Relaxed structures: Cd7S5Se2

A uniaxial stress strained Cd7S5Se2 along [1-100]. Positive strain is tensile. Indices refer to the conventional cell of the ordered crystal (R3m). On the cubic axes of the simpler crystal in which S and Se aren't told apart, [1-100] is of the type <211>. The atoms and the rest of the lattice relaxed, so that the only stress is the imposed one.

Cd7S5Se2 (R3m), -1% uniaxial strain along [1-100], relaxed in PBEsol (VASP):
{"group": "Cm", "cell": {"a": 7.158, "b": 4.195, "c": 24.078, "beta": 96.13}, "sites": [["Cd", "2a", 0.0025, 0, 0.0049], ["Cd", "2a", 0.0722, 0.5, 0.7139], ["Cd", "2a", 0.1414, 0, 0.4235], ["Cd", "2a", 0.2158, 0.5, 0.1444], ["Cd", "2a", 0.2892, 0, 0.8654], ["Cd", "2a", 0.3547, 0.5, 0.5626], ["Cd", "2a", 0.4288, 0, 0.2839], ["S", "2a", 0.1054, 0, 0.3179], ["S", "2a", 0.179, 0.5, 0.0388], ["S", "2a", 0.318, 0.5, 0.4574], ["S", "2a", 0.3923, 0, 0.1783], ["S", "2a", 0.4658, 0.5, 0.8993], ["Se", "2a", 0.0338, 0.5, 0.6043], ["Se", "2a", 0.2513, 0, 0.7554]]}

Cd7S5Se2 (R3m), +1% uniaxial strain along [1-100], relaxed in PBEsol (VASP):
{"group": "Cm", "cell": {"a": 7.302, "b": 4.154, "c": 23.938, "beta": 95.41}, "sites": [["Cd", "2a", 0.0011, 0, 0.0052], ["Cd", "2a", 0.0702, 0.5, 0.7142], ["Cd", "2a", 0.1409, 0, 0.4238], ["Cd", "2a", 0.2141, 0.5, 0.1447], ["Cd", "2a", 0.2877, 0, 0.8657], ["Cd", "2a", 0.3538, 0.5, 0.5629], ["Cd", "2a", 0.4275, 0, 0.2842], ["S", "2a", 0.1067, 0, 0.3176], ["S", "2a", 0.1802, 0.5, 0.0385], ["S", "2a", 0.32, 0.5, 0.4571], ["S", "2a", 0.3933, 0, 0.178], ["S", "2a", 0.4668, 0.5, 0.899], ["Se", "2a", 0.0355, 0.5, 0.604], ["Se", "2a", 0.252, 0, 0.7551]]}

Cd7S5Se2 (R3m), +2% uniaxial strain along [1-100], relaxed in PBEsol (VASP):
{"group": "Cm", "cell": {"a": 7.375, "b": 4.134, "c": 23.865, "beta": 95.08}, "sites": [["Cd", "2a", 0.0003, 0, 0.0054], ["Cd", "2a", 0.0695, 0.5, 0.7143], ["Cd", "2a", 0.1407, 0, 0.4239], ["Cd", "2a", 0.2135, 0.5, 0.1449], ["Cd", "2a", 0.2869, 0, 0.8659], ["Cd", "2a", 0.3533, 0.5, 0.5631], ["Cd", "2a", 0.4271, 0, 0.2844], ["S", "2a", 0.1074, 0, 0.3174], ["S", "2a", 0.1806, 0.5, 0.0384], ["S", "2a", 0.3211, 0.5, 0.4569], ["S", "2a", 0.3938, 0, 0.1779], ["S", "2a", 0.4672, 0.5, 0.8989], ["Se", "2a", 0.0363, 0.5, 0.6038], ["Se", "2a", 0.2525, 0, 0.755]]}

Cd7S5Se2 (R3m), +2% uniaxial strain along [1-100], other dimensions held, relaxed in PBEsol (VASP):
{"group": "Cm", "cell": {"a": 7.374, "b": 4.174, "c": 24.014, "beta": 95.88}, "sites": [["Cd", "2a", 0.0729, 0.5, 0.7156], ["Cd", "2a", 0.1464, 0, 0.4368], ["Cd", "2a", 0.2135, 0.5, 0.1343], ["Cd", "2a", 0.2865, 0, 0.8552], ["Cd", "2a", 0.3594, 0.5, 0.5761], ["Cd", "2a", 0.4304, 0, 0.2857], ["Cd", "2a", 0.4998, 0.5, 0.9947], ["S", "2a", 0.0331, 0, 0.1012], ["S", "2a", 0.1062, 0.5, 0.8221], ["S", "2a", 0.1791, 0, 0.543], ["S", "2a", 0.3195, 0, 0.9616], ["S", "2a", 0.3926, 0.5, 0.6825], ["Se", "2a", 0.2473, 0.5, 0.2451], ["Se", "2a", 0.4633, 0, 0.3962]]}
